SnPbGe2Te6 (P312)

SnPbGe2Te6 was modelled from SnGeTe3 (P-31m) by replacing 50% of the Sn by Pb in an ordered pattern.

Our DFT code relaxed the cell in r2SCAN+rVV10, with our DFT code's soft PAW datasets, plane waves to 500 eV, Gaussian smearing of 0.1 eV. That geometry also served for the hybrid HSE06 (our DFT code). A copy was also relaxed with rVV10 (our DFT code) and optB86b-vdW (VASP).

Computing times, on virtual CPUs of a shared AMD EPYC server
Method | k-points | One run
r2SCAN+rVV10 (our DFT code) | 5×5×5 | 52 s on 2 CPUs
rVV10 (our DFT code) | 5×5×5 | 68 s on 1 CPU
optB86b-vdW (VASP) | 5×5×5 | not given
LAK (VASP) | 5×5×5 | not given
HSE06 (our DFT code) | 5×5×5 | 1.7 min on 8 CPUs
One run is the wall time to compute the 10-atom cell from scratch, at fixed geometry with those k-points, plus any analysis of its bands, orbitals and charges, which differs between methods.

HSE06 tends to make a metal's bands too wide and its moments too large, so a GGA is often nearer to measurement. The density of states is a broadened average over interpolated bands, and can be 20% or more from the value at the Fermi level itself.

Trigonal, P312 (No. 149), with a = 7.231 Å, c = 7.371 Å
Ge 2g (0, 0, 0.165)
Pb 1c (1/3, 2/3, 0)
Sn 1e (2/3, 1/3, 0)
Te 6l (0.3524, 0.0254, 0.271)

Property | r2SCAN+rVV10 | HSE06 | rVV10 | optB86b-vdW
Formation energy (eV/atom) | −0.183 | n/a | −0.133 | −0.139
Volume per atom (Å³) | 33.38 | n/a | 33.67 | 32.32
Bulk modulus (GPa) | n/a | n/a | 27 | n/a
Density of states within 0.4 eV of E_F (states/eV per atom) | 0.30 | 0.23 | 0.47 | 0.41
Shear modulus (GPa) | n/a | n/a | 6 | n/a

It has no band gap in r2SCAN+rVV10, and the states at the Fermi level are mainly Te p. It has none in HSE06 either.

At 0 K, r2SCAN+rVV10 finds no imaginary vibration at the zone centre, though rVV10 finds a vibration that is very soft or unstable.